Relaxed structures: In4AlN3As2

In In4AlN3As2, every In atom was replaced by Ga or Sb. Each began in the structure of In4AlN3As2, and the atoms and the lattice relaxed within its symmetry.

Ga4AlN3As2 (Cm), relaxed in PBEsol:
{"group": "Cm", "cell": {"a": 11.461, "b": 3.483, "c": 8.675, "beta": 120.44}, "sites": [["Al", "2a", 0.2945, 0.5, 0.1611], ["As", "2a", 0.1037, 0.5, 0.6504], ["As", "2a", 0.2908, 0.5, 0.4389], ["Ga", "2a", 0.0151, 0, 0.0088], ["Ga", "2a", 0.0564, 0.5, 0.3415], ["Ga", "2a", 0.235, 0, 0.8443], ["Ga", "2a", 0.397, 0, 0.6497], ["N", "2a", 0.2092, 0, 0.0577], ["N", "2a", 0.4233, 0, 0.8895], ["N", "2a", 0.4752, 0.5, 0.2081]]}

Sb4AlN3As2 (Cm), unstable to distortion according to a learned potential, relaxed in PBEsol:
{"group": "Cm", "cell": {"a": 13.574, "b": 3.224, "c": 10.828, "beta": 121.53}, "sites": [["Al", "2a", 0.3677, 0, 0.1584], ["As", "2a", 0.077, 0.5, 0.3527], ["As", "2a", 0.0845, 0, 0.6696], ["N", "2a", 0.277, 0, 0.2396], ["N", "2a", 0.3396, 0.5, 0.0484], ["N", "2a", 0.4156, 0, 0.8614], ["Sb", "2a", 0.1521, 0.5, 0.8973], ["Sb", "2a", 0.2726, 0, 0.6507], ["Sb", "2a", 0.2845, 0.5, 0.3652], ["Sb", "2a", 0.4794, 0.5, 0.0066]]}

Ga4AlN3As2 (Cm), held on the lattice of In4AlN3As2, relaxed in r2SCAN:
{"group": "Cm", "cell": {"a": 12.41, "b": 3.717, "c": 9.385, "beta": 121.29}, "sites": [["Al", "2a", 0.1963, 0, 0.8401], ["As", "2a", 0.2079, 0, 0.5587], ["As", "2a", 0.3978, 0, 0.3432], ["Ga", "2a", 0.0138, 0, 0.9982], ["Ga", "2a", 0.1031, 0.5, 0.353], ["Ga", "2a", 0.2716, 0.5, 0.1555], ["Ga", "2a", 0.4346, 0, 0.6533], ["N", "2a", 0.021, 0, 0.7874], ["N", "2a", 0.0886, 0.5, 0.1228], ["N", "2a", 0.2653, 0.5, 0.9377]]}

Ga4AlN3As2 (Cm), held on the lattice of In4AlN3As2, relaxed in PBEsol:
{"group": "Cm", "cell": {"a": 12.369, "b": 3.686, "c": 9.393, "beta": 120.98}, "sites": [["Al", "2a", 0.198, 0, 0.8411], ["As", "2a", 0.2076, 0, 0.5583], ["As", "2a", 0.3986, 0, 0.345], ["Ga", "2a", 0.0067, 0, 0.9969], ["Ga", "2a", 0.1021, 0.5, 0.3492], ["Ga", "2a", 0.2696, 0.5, 0.1539], ["Ga", "2a", 0.4366, 0, 0.6564], ["N", "2a", 0.0218, 0, 0.789], ["N", "2a", 0.0869, 0.5, 0.1206], ["N", "2a", 0.272, 0.5, 0.9395]]}
